Tetragonal CrGaBr2F from first principles

The starting structure is a calculated one from the Alexandria database (agm001644718).

PBEsol: plane-wave DFT (VASP), gave the structure

Computing times, on virtual CPUs of a shared Intel Xeon server
Method | k-points | One run
PBEsol (VASP) | 7×7×9 | not given
r2SCAN (GPAW) | 7×7×9 | 2.9 min on 6 CPUs
TASK (VASP) | 7×7×9 | not given
HSE06 (VASP) | 6×6×8 | not given
RPA@r2SCAN (VASP) | n/a | not given
One run is the wall time to compute the 5-atom cell from scratch, at fixed geometry with those k-points, plus any analysis of its bands, orbitals and charges, which differs between methods. HSE06 (VASP) takes its exact exchange from every second k-point along each axis. The RPA's time for a cell covers about twenty starts of its program, on the primitive cell and several k-meshes, which count as one run.

A machine-learned potential finds that this structure, once disturbed, distorts and gains at least 7 meV per atom. PBEsol often misses the gap of magnetic compounds like this one. The formation energy's elemental references include the Br2 molecule. The density of states is a broadened average over interpolated bands, and can be 20% or more from the value at the Fermi level itself. The spins were started parallel.

data_CrGaBr2F
_symmetry_space_group_name_H-M 'P4/mmm'
_symmetry_Int_Tables_number 123
_cell_length_a 5.24
_cell_length_b 5.24
_cell_length_c 3.902
_cell_angle_alpha 90
_cell_angle_beta 90
_cell_angle_gamma 90
loop_
_atom_site_label
_atom_site_fract_x
_atom_site_fract_y
_atom_site_fract_z
F1 0.5 0.5 0
Cr1 0.5 0.5 0.5
Ga1 0 0 0
Br1 0 0.5 0.5

In PBEsol an antiparallel order lies 37 meV per Cr atom lower. The RPA's numerical error is about 5 meV per atom in a crystal with a clear gap and 15 in one without (40 in a magnetic metal), or at times three times that, so it doesn't resolve smaller differences. Its formation energies count from magnetic elements whose own energies can be 0.1 to 0.2 eV per atom off. Per Cr atom, the RPA's numerical error is 5 times as large. In RPA@r2SCAN (VASP), at the PBEsol geometry and so with some strain energy, this crystal's formation energy from the elements is −1.301 eV/atom, and a state without spin lies 2064 meV per Cr atom higher.

Method | Formation energy (eV/atom) | Spin moment per atom (μB) | Volume per atom (Å³) | Density of states within 0.4 eV of E_F (states/eV per atom)
PBEsol | −1.072 | 0.80 | 21.42 | 0.17

It has no band gap in PBEsol, and the states at the Fermi level are mainly Cr d.